Relaxed structures: InCoTiS3

In InCoTiS3, one Ti atom in 6 was replaced by Zr, Cd or Pt. All runs used one cell of 36 atoms, in which the atoms and the lattice relaxed.

InCoTiS3 (P21/m), spin-polarized, relaxed in PBEsol:
{"group": "P2_1/m", "cell": {"a": 8.134, "b": 3.416, "c": 8.662, "beta": 112.43}, "sites": [["Co", "2e", 0.0859, 0.25, 0.1057], ["In", "2e", 0.2257, 0.25, 0.7355], ["S", "2e", 0.1145, 0.25, 0.3687], ["S", "2e", 0.2047, 0.75, 0.0362], ["S", "2e", 0.466, 0.75, 0.6477], ["Ti", "2e", 0.3103, 0.75, 0.3392]]}

Zr substituting for Ti in InCoTiS3 (P21/m), 1 in 6, spin-polarized, relaxed in PBEsol:
36
Lattice="-8.1867 0 -0.1242 3.3951 0 -7.9675 0 -10.3208 0" pbc="T T T"
S -3.251 -9.481 -7.788
S -3.251 -6 -7.788
S -3.235 -2.58 -7.783
Co -4.421 -7.741 -7.244
Co -4.446 -4.283 -7.239
Co -4.446 -0.877 -7.239
In 0.681 -9.479 -5.861
In 0.681 -6.002 -5.861
In 0.633 -2.58 -5.887
Ti -3.407 -9.478 -5.367
S -1.608 -7.741 -5.355
Ti -3.407 -6.004 -5.367
Ti -3.387 -2.58 -5.362
S -1.621 -4.299 -5.215
S -1.621 -0.862 -5.215
S -5.072 -7.741 -5.138
S -5.085 -4.288 -5.138
S -5.085 -0.873 -5.138
S 0.299 -2.58 -2.957
S -3.23 -9.535 -2.88
S 0.357 -9.547 -2.932
S -3.23 -5.946 -2.88
S 0.357 -5.935 -2.932
S -3.17 -2.58 -2.873
Zr -1.426 -7.741 -2.799
Ti -1.394 -4.268 -2.728
Ti -1.394 -0.892 -2.728
In -5.466 -7.741 -2.195
In -5.467 -4.268 -2.212
In -5.467 -0.892 -2.212
Co -0.335 -2.58 -0.851
Co -0.357 -9.474 -0.825
Co -0.357 -6.007 -0.825
S -1.548 -4.283 -0.303
S -1.548 -0.877 -0.303
S -1.531 -7.741 -0.232

Zr substituting for Ti in InCoTiS3 (P21/m), 1 in 6, spin-polarized, relaxed in r2SCAN (doubtful):
36
Lattice="-8.2789 0 0.0132 3.5737 0 -8.4026 0 -10.5885 0" pbc="T T T"
S -3.113 -9.738 -7.969
S -3.113 -6.145 -7.969
S -3.11 -2.647 -7.976
Co -4.377 -7.941 -7.502
Co -4.423 -4.379 -7.488
Co -4.423 -0.915 -7.488
In 0.636 -9.721 -6.178
In 0.636 -6.161 -6.178
In 0.57 -2.647 -6.181
Ti -3.386 -9.739 -5.569
Ti -3.386 -6.144 -5.569
Ti -3.372 -2.647 -5.562
S -1.601 -7.941 -5.451
S -5.04 -7.941 -5.333
S -5.069 -4.4 -5.328
S -1.61 -4.406 -5.328
S -5.069 -0.894 -5.328
S -1.61 -0.888 -5.328
S -3.145 -9.772 -3.058
S -3.145 -6.111 -3.058
S -3.09 -2.647 -3.054
S 0.36 -2.647 -3.053
S 0.424 -9.799 -3.043
S 0.424 -6.084 -3.043
Zr -1.325 -7.941 -2.861
Ti -1.316 -4.377 -2.798
Ti -1.316 -0.918 -2.798
In -5.292 -7.941 -2.246
In -5.322 -4.376 -2.222
In -5.322 -0.918 -2.222
Co -0.293 -9.74 -0.891
Co -0.293 -6.143 -0.891
Co -0.298 -2.647 -0.91
S -1.634 -4.396 -0.4
S -1.634 -0.898 -0.4
S -1.613 -7.941 -0.334

Cd substituting for Ti in InCoTiS3 (P21/m), 1 in 6, spin-polarized, relaxed in PBEsol:
36
Lattice="-8.1573 0 -0.2021 3.3056 0 -7.8848 0 -10.4179 0" pbc="T T T"
S -3.325 -9.577 -7.82
S -3.325 -6.05 -7.82
S -3.315 -2.604 -7.838
Co -4.487 -4.316 -7.267
Co -4.487 -0.893 -7.267
Co -4.441 -7.813 -7.224
In 0.625 -2.604 -5.867
In 0.577 -9.541 -5.708
In 0.577 -6.086 -5.708
Ti -3.45 -9.601 -5.378
S -1.685 -7.813 -5.4
Ti -3.45 -6.025 -5.378
Ti -3.406 -2.604 -5.393
S -5.112 -4.301 -5.171
S -1.642 -4.343 -5.23
S -5.112 -0.908 -5.171
S -1.642 -0.866 -5.23
S -5.065 -7.813 -5.132
S -3.305 -9.692 -2.897
S 0.399 -9.74 -2.865
Cd -1.457 -7.813 -2.855
S -3.305 -5.935 -2.897
S 0.399 -5.887 -2.865
S -3.194 -2.604 -2.907
S 0.233 -2.604 -2.921
Ti -1.423 -4.314 -2.723
Ti -1.423 -0.895 -2.723
In -5.477 -4.318 -2.291
In -5.477 -0.891 -2.291
In -5.365 -7.813 -2.223
Co -0.391 -9.526 -0.8
Co -0.391 -6.101 -0.8
Co -0.395 -2.604 -0.822
S -1.562 -4.355 -0.293
S -1.562 -0.854 -0.293
S -1.469 -7.813 -0.095

Cd substituting for Ti in InCoTiS3 (P21/m), 1 in 6, spin-polarized, relaxed in r2SCAN (doubtful):
36
Lattice="-8.2356 0 -0.0556 3.4905 0 -8.3522 0 -10.8016 0" pbc="T T T"
S -3.183 -9.888 -7.959
S -3.183 -6.315 -7.959
S -3.133 -2.7 -8.031
Co -4.44 -4.456 -7.585
Co -4.44 -0.945 -7.585
Co -4.458 -8.101 -7.397
In 0.523 -2.7 -6.259
In 0.588 -9.922 -5.986
In 0.588 -6.28 -5.986
Ti -3.43 -9.89 -5.553
Ti -3.43 -6.312 -5.553
Ti -3.386 -2.7 -5.605
S -1.641 -8.101 -5.548
S -5.069 -4.482 -5.408
S -1.647 -4.497 -5.367
S -5.069 -0.919 -5.408
S -1.647 -0.904 -5.367
S -5.057 -8.101 -5.239
S -3.172 -10.05 -3.074
S -3.172 -6.152 -3.074
S -3.135 -2.7 -3.11
S 0.325 -2.7 -3.096
S 0.427 -10.144 -2.956
Cd -1.282 -8.101 -3.014
S 0.427 -6.058 -2.956
Ti -1.343 -4.408 -2.85
Ti -1.343 -0.993 -2.85
In -5.358 -4.495 -2.385
In -5.358 -0.905 -2.385
In -4.961 -8.101 -2.051
Co -0.31 -2.7 -0.957
Co -0.364 -9.98 -0.822
Co -0.364 -6.222 -0.822
S -1.682 -4.42 -0.428
S -1.682 -0.981 -0.428
S -1.554 -8.101 -0.29

Pt substituting for Ti in InCoTiS3 (P21/m), 1 in 6, spin-polarized, relaxed in PBEsol:
36
Lattice="-8.0893 0 -0.1188 3.3585 0 -7.9215 0 -10.3624 0" pbc="T T T"
S -3.178 -2.591 -7.76
S -3.167 -9.526 -7.747
S -3.167 -6.017 -7.747
Co -4.322 -7.772 -7.228
Co -4.362 -4.296 -7.213
Co -4.362 -0.885 -7.213
In 0.621 -2.591 -5.911
In 0.63 -9.509 -5.831
In 0.63 -6.035 -5.831
Ti -3.39 -9.53 -5.352
Ti -3.39 -6.014 -5.352
Ti -3.367 -2.591 -5.326
S -5.037 -7.772 -5.151
S -1.654 -7.772 -5.152
S -1.593 -4.306 -5.191
S -1.593 -0.875 -5.191
S -5.06 -4.315 -5.122
S -5.06 -0.866 -5.122
S -3.109 -9.495 -2.869
S 0.302 -9.522 -2.918
S -3.109 -6.048 -2.869
S 0.302 -6.022 -2.918
S -3.165 -2.591 -2.853
S 0.346 -2.591 -2.916
Pt -1.425 -7.772 -2.751
Ti -1.356 -4.272 -2.704
Ti -1.356 -0.91 -2.704
In -5.361 -7.772 -2.154
In -5.395 -4.346 -2.146
In -5.395 -0.835 -2.146
Co -0.355 -9.504 -0.828
Co -0.355 -6.04 -0.828
Co -0.355 -2.591 -0.826
S -1.437 -7.772 -0.258
S -1.556 -4.321 -0.299
S -1.556 -0.86 -0.299
